ZrSn2S2Se4 (P3m1)

ZrSn2S2Se4 was built from TiSn2S2Se4 (P3m1; itself made from SnSe2 by substitution) by replacing Ti by Zr.

Method
VASP relaxed the cell in rev-vdW-DF2, with PBE PAW potentials (S, Se, Zr_sv, Sn_d), a 500 eV cutoff, Gaussian smearing of 0.1 eV.

Computing times, on virtual CPUs of a shared server
Method | k-points | One run
rev-vdW-DF2 (VASP) | 10×10×2 | 3.4 min on 12 CPUs
One run is the wall time to compute the 9-atom cell from scratch, at fixed geometry with those k-points, plus any analysis of its bands, orbitals and charges, which differs between methods.

The formation energy's elemental references include the S8 molecule.

Structure
The crystal is trigonal (P3m1). Its primitive cell in POSCAR format:
ZrSn2S2Se4
1.0
1.8863 3.2672 0
1.8863 -3.2672 0
0 0 -18.0769
S Zr Se Sn
2 1 4 2
Direct
0.6667 0.3333 0.2537
0.3333 0.6667 0.4148
0 0 0.6617
0.3333 0.6667 0.094
0.6667 0.3333 0.5737
0.6667 0.3333 0.9139
0.3333 0.6667 0.7499
0 0 0.004
0 0 0.3343

Zr has 6 Se at 2.70 Å.

Properties
Property | rev-vdW-DF2
Band gap (eV) | 0.22
Formation energy (eV/atom) | −0.734
Volume per atom (Å³) | 24.76